Relaxed structures: La4PtPS2

In La4PtPS2, every Pt atom was replaced by Ti or Pd. Each began in the structure of La4PtPS2, and the atoms and the lattice relaxed within its symmetry.

La4PtPS2 (P2/m), relaxed in PBEsol:
{"group": "P2/m", "cell": {"a": 7.229, "b": 4.136, "c": 7.266, "beta": 108.97}, "sites": [["La", "2m", 0.2497, 0, 0.7466], ["La", "2n", 0.2499, 0.5, 0.2524], ["P", "1f", 0, 0.5, 0.5], ["Pt", "1a", 0, 0, 0], ["S", "1e", 0.5, 0.5, 0], ["S", "1g", 0.5, 0, 0.5]]}

La4PtPS2 (P2/m), relaxed in HSE06:
{"group": "P2/m", "cell": {"a": 7.312, "b": 4.189, "c": 7.334, "beta": 108.87}, "sites": [["La", "2m", 0.248, 0, 0.7458], ["La", "2n", 0.2496, 0.5, 0.2524], ["P", "1f", 0, 0.5, 0.5], ["Pt", "1a", 0, 0, 0], ["S", "1e", 0.5, 0.5, 0], ["S", "1g", 0.5, 0, 0.5]]}

La4TiPS2 (P2/m), spin-polarized, unstable to distortion according to a learned potential, relaxed in PBEsol:
{"group": "P2/m", "cell": {"a": 7.225, "b": 4.075, "c": 7.481, "beta": 107.01}, "sites": [["La", "2m", 0.254, 0, 0.7527], ["La", "2n", 0.2668, 0.5, 0.2675], ["P", "1e", 0.5, 0.5, 0], ["S", "1f", 0, 0.5, 0.5], ["S", "1g", 0.5, 0, 0.5], ["Ti", "1a", 0, 0, 0]]}

La4TiPS2 (P2/m), spin-polarized, unstable to distortion according to a learned potential, relaxed in HSE06:
{"group": "P2/m", "cell": {"a": 7.292, "b": 4.158, "c": 7.678, "beta": 107.42}, "sites": [["La", "2m", 0.2633, 0, 0.7499], ["La", "2n", 0.2691, 0.5, 0.2735], ["P", "1e", 0.5, 0.5, 0], ["S", "1f", 0, 0.5, 0.5], ["S", "1g", 0.5, 0, 0.5], ["Ti", "1a", 0, 0, 0]]}

La4PdPS2 (P2/m), relaxed in PBEsol:
{"group": "P2/m", "cell": {"a": 7.22, "b": 4.14, "c": 7.264, "beta": 108.88}, "sites": [["La", "2m", 0.251, 0, 0.7453], ["La", "2n", 0.2543, 0.5, 0.2567], ["P", "1f", 0, 0.5, 0.5], ["Pd", "1a", 0, 0, 0], ["S", "1e", 0.5, 0.5, 0], ["S", "1g", 0.5, 0, 0.5]]}

La4PdPS2 (P2/m), relaxed in HSE06:
{"group": "P2/m", "cell": {"a": 7.286, "b": 4.199, "c": 7.328, "beta": 108.42}, "sites": [["La", "2m", 0.2473, 0, 0.7448], ["La", "2n", 0.2573, 0.5, 0.2599], ["P", "1f", 0, 0.5, 0.5], ["Pd", "1a", 0, 0, 0], ["S", "1e", 0.5, 0.5, 0], ["S", "1g", 0.5, 0, 0.5]]}
